Relaxed structures: PtTe

One point defect at a time was put into strained PtTe: Te vacancy; Pt vacancy. The perfect cell has 28 atoms. Its lattice was held, and the atoms relaxed.

PtTe (R-3m), under -1% of biaxial strain in the (0001) plane, relaxed in PBE (Quantum ESPRESSO):
{"group": "R-3m", "cell": {"a": 3.926, "c": 21.138}, "sites": [["Pt", "6c", 0, 0, 0.369], ["Te", "6c", 0, 0, 0.0984]]}

A neutral Te vacancy in PtTe (R-3m), under -1% of biaxial strain in the (0001) plane, 28-atom cell, relaxed in PBE (Quantum ESPRESSO):
{"group": "R3", "cell": {"a": 10.386, "c": 21.138}, "sites": [["Pt", "3a", 0, 0, 0.0597], ["Pt", "3a", 0, 0, 0.798], ["Pt", "9b", 0.0429, 0.238, 0.7268], ["Pt", "9b", 0.0451, 0.2292, 0.4618], ["Pt", "9b", 0.1366, 0.7149, 0.0605], ["Pt", "9b", 0.1485, 0.7205, 0.7988], ["Te", "3a", 0, 0, 0.3372], ["Te", "9b", 0.0482, 0.2366, 0.9951], ["Te", "9b", 0.0565, 0.248, 0.1928], ["Te", "9b", 0.1397, 0.7038, 0.3305], ["Te", "9b", 0.1428, 0.7209, 0.5254]]}

A neutral Pt vacancy in PtTe (R-3m), under -1% of biaxial strain in the (0001) plane, 28-atom cell, relaxed in PBE (Quantum ESPRESSO):
{"group": "R3", "cell": {"a": 10.386, "c": 21.138}, "sites": [["Pt", "3a", 0, 0, 0.7759], ["Pt", "9b", 0.0366, 0.1932, 0.4503], ["Pt", "9b", 0.0482, 0.2398, 0.1769], ["Pt", "9b", 0.1427, 0.7171, 0.5125], ["Pt", "9b", 0.1444, 0.7184, 0.7727], ["Te", "3a", 0, 0, 0.0441], ["Te", "3a", 0, 0, 0.2366], ["Te", "9b", 0.019, 0.2385, 0.7233], ["Te", "9b", 0.0553, 0.2401, 0.9091], ["Te", "9b", 0.1341, 0.7104, 0.0392], ["Te", "9b", 0.1686, 0.7089, 0.2258]]}
